Crystal record: ZrGeCSi (P3m1)

ZrGeCSi was modelled from TiGeCSi (P3m1; itself made from SiC by substitution) by replacing Ti by Zr.

Method
We optimised the atoms and lattice with plane-wave PBEsol in Quantum ESPRESSO, keeping the symmetry. For comparison we relaxed it with the machine-learned potential PET-OMAD-S.

Computing times, on virtual CPUs of a shared server
Method | k-points | One run
PBEsol (Quantum ESPRESSO) | 13×13×7 | 2.4 min on 1 CPU
PET-OMAD-S | n/a | under 1 s on 1 CPU
One run is the wall time to compute the 4-atom cell from scratch, at fixed geometry with those k-points, plus any analysis of its bands, orbitals and charges, which differs between methods.

The formation energy's elemental references include diamond-cubic C.

Structure
The crystal is trigonal (P3m1). Its primitive cell in POSCAR format:
ZrGeCSi
1.0
3.7963 0 0
-1.8982 -3.2877 0
0 0 -5.7888
C Si Zr Ge
1 1 1 1
Direct
0.6667 0.3333 0.11
0.6667 0.3333 0.4336
0.3333 0.6667 0.0961
0.3333 0.6667 0.6103

Zr has 3 C at 2.19 and 2 Ge at 2.81 to 2.98 Å; Si has 1 C at 1.87 and 3 Ge at 2.42 Å.

Properties
Formation energy (eV/atom): PBEsol gives −0.111, PET-OMAD-S gives −0.108
Volume per atom (Å³): PBEsol gives 18.06, PET-OMAD-S gives 18.13
Bulk modulus (GPa): PET-OMAD-S gives 98

It has no band gap in PBEsol.

Stability
At 0 K, PET-OMAD-S finds no imaginary vibration in a supercell of 32 atoms.